Relaxed structures: La3MnAlS7

In La3MnAlS7, the spins of the Mn atoms were started parallel, alternating in sign from one plane of Mn to the next, or absent. The atoms, the lattice and the sizes of the moments relaxed in each state.

La3MnAlS7 (P63), spins ferromagnetic, relaxed in r2SCAN (VASP):
{"group": "P6_3", "cell": {"a": 10.225, "c": 6.118}, "sites": [["Al", "2b", "1/3", "2/3", 0.5876], ["La", "6c", 0.1402, 0.7644, 0.0081], ["Mn", "2a", 0, 0, 0.2209], ["S", "2b", "1/3", "2/3", 0.2248], ["S", "6c", 0.0894, 0.8547, 0.4587], ["S", "6c", 0.1026, 0.52, 0.7332]]}

La3MnAlS7 (P63), spins ferromagnetic, relaxed in PBEsol (Quantum ESPRESSO):
{"group": "P6_3", "cell": {"a": 10.118, "c": 5.965}, "sites": [["Al", "2b", "1/3", "2/3", 0.5834], ["La", "6c", 0.1394, 0.7653, 0.0027], ["Mn", "2a", 0, 0, 0.2329], ["S", "2b", "1/3", "2/3", 0.2124], ["S", "6c", 0.0885, 0.8531, 0.4691], ["S", "6c", 0.099, 0.5174, 0.7297]]}

La3MnAlS7 (started in P63), spins alternating (0001) planes, relaxed in r2SCAN (VASP):
{"group": "P3", "cell": {"a": 10.249, "c": 6.06}, "sites": [["Al", "1a", 0, 0, 0.4142], ["Al", "1b", "1/3", "2/3", 0.9144], ["La", "3d", 0.0416, 0.5704, 0.4949], ["La", "3d", 0.2917, 0.0962, 0.9947], ["Mn", "1c", "2/3", "1/3", 0.2776], ["Mn", "1c", "2/3", "1/3", 0.7776], ["S", "1a", 0, 0, 0.7794], ["S", "1b", "1/3", "2/3", 0.2796], ["S", "3d", 0.0825, 0.8523, 0.2687], ["S", "3d", 0.1857, 0.4366, 0.7689], ["S", "3d", 0.4334, 0.1871, 0.5349], ["S", "3d", 0.5204, 0.4203, 0.0349]]}

La3MnAlS7 (P63), spins alternating (0001) planes, relaxed in PBEsol (Quantum ESPRESSO):
{"group": "P6_3", "cell": {"a": 10.143, "c": 5.895}, "sites": [["Al", "2b", "1/3", "2/3", 0.5817], ["La", "6c", 0.137, 0.7641, 0.0002], ["Mn", "2a", 0, 0, 0.2297], ["S", "2b", "1/3", "2/3", 0.2075], ["S", "6c", 0.0853, 0.8537, 0.477], ["S", "6c", 0.0996, 0.5162, 0.7275]]}

La3MnAlS7 (P63), no spin, relaxed in r2SCAN (VASP):
{"group": "P6_3", "cell": {"a": 10.106, "c": 6.045}, "sites": [["Al", "2b", "1/3", "2/3", 0.5965], ["La", "6c", 0.1468, 0.7741, 0.02], ["Mn", "2a", 0, 0, 0.1982], ["S", "2b", "1/3", "2/3", 0.2319], ["S", "6c", 0.0859, 0.8718, 0.4455], ["S", "6c", 0.0985, 0.5213, 0.7367]]}

La3MnAlS7 (P63), no spin, relaxed in PBEsol (Quantum ESPRESSO):
{"group": "P6_3", "cell": {"a": 9.964, "c": 5.957}, "sites": [["Al", "2b", "1/3", "2/3", 0.5979], ["La", "6c", 0.1502, 0.7781, 0.0205], ["Mn", "2a", 0, 0, 0.1959], ["S", "2b", "1/3", "2/3", 0.2279], ["S", "6c", 0.0865, 0.8743, 0.4466], ["S", "6c", 0.0934, 0.5206, 0.7367]]}
